Relaxed structures: ZnAg

One point defect at a time was put into ZnAg: Ag vacancy; B interstitial. The perfect cell has 32 atoms. Its lattice was held, and the atoms relaxed.

A neutral Ag vacancy in ZnAg (Pm-3m), 32-atom cell, relaxed in PBE (GPAW):
{"group": "Fm-3m", "cell": {"a": 12.714}, "sites": [["Ag", "4b", 0, 0, 0.5], ["Ag", "8c", 0.25, 0.25, 0.25], ["Ag", "24d", 0, 0.25, 0.25], ["Ag", "24e", 0, 0, 0.2518], ["Zn", "32f", 0.1175, 0.1175, 0.1175], ["Zn", "32f", 0.1255, 0.1255, 0.3745]]}

A neutral B interstitial in ZnAg (Pm-3m), 32-atom cell, relaxed in PBE (GPAW):
{"group": "Fmm2", "cell": {"a": 12.714, "b": 12.714, "c": 12.714}, "sites": [["Ag", "8c", 0, 0.1137, 0.7753], ["Ag", "8c", 0, 0.1176, 0.2495], ["Ag", "8c", 0, 0.1196, 0.4927], ["Ag", "8c", 0, 0.1602, 0.0023], ["Ag", "16e", 0.2376, 0.1171, 0.2352], ["Ag", "16e", 0.2456, 0.1353, 0.5087], ["B", "4a", 0, 0, 0.9322], ["Zn", "8d", 0.1101, 0, 0.0978], ["Zn", "8d", 0.1182, 0, 0.6264], ["Zn", "8d", 0.1318, 0, 0.3791], ["Zn", "8d", 0.1566, 0, 0.8781], ["Zn", "16e", 0.1139, 0.2343, 0.6416], ["Zn", "16e", 0.1361, 0.2464, 0.3652]]}
